Relaxed structures: BaPd2CSe

Biaxial strain was applied to BaPd2CSe in the (100) plane. Positive strain is tensile. Indices refer to the conventional cell of the ordered crystal (P4mm). The atoms and the rest of the lattice relaxed, so that the only stress is the imposed one.

BaPd2CSe (P4mm), -1% biaxial strain in the (100) plane, relaxed in PBEsol (GPAW):
{"group": "Pmm2", "cell": {"a": 3.825, "b": 3.904, "c": 6.243}, "sites": [["Ba", "1a", 0, 0, 0.0217], ["C", "1d", 0.5, 0.5, 0.3087], ["Pd", "1b", 0, 0.5, 0.4544], ["Pd", "1c", 0.5, 0, 0.4524], ["Se", "1d", 0.5, 0.5, 0.7627]]}

BaPd2CSe (P4mm), +1% biaxial strain in the (100) plane, relaxed in PBEsol (GPAW):
{"group": "Pmm2", "cell": {"a": 3.828, "b": 3.902, "c": 6.369}, "sites": [["Ba", "1a", 0, 0, 0.977], ["C", "1d", 0.5, 0.5, 0.6883], ["Pd", "1b", 0, 0.5, 0.5464], ["Pd", "1c", 0.5, 0, 0.5494], ["Se", "1d", 0.5, 0.5, 0.2389]]}

BaPd2CSe (P4mm), +2% biaxial strain in the (100) plane, relaxed in PBEsol (GPAW):
{"group": "Pmm2", "cell": {"a": 3.794, "b": 3.941, "c": 6.433}, "sites": [["Ba", "1a", 0, 0, 0.9767], ["C", "1d", 0.5, 0.5, 0.6867], ["Pd", "1b", 0, 0.5, 0.5456], ["Pd", "1c", 0.5, 0, 0.5521], ["Se", "1d", 0.5, 0.5, 0.239]]}

BaPd2CSe (P4mm), +2% biaxial strain in the (100) plane, other dimensions held, relaxed in PBEsol (GPAW) (doubtful):
{"group": "Pmm2", "cell": {"a": 3.864, "b": 3.941, "c": 6.433}, "sites": [["Ba", "1a", 0, 0, 0.9809], ["C", "1d", 0.5, 0.5, 0.6796], ["Pd", "1b", 0, 0.5, 0.5492], ["Pd", "1c", 0.5, 0, 0.5535], ["Se", "1d", 0.5, 0.5, 0.2368]]}
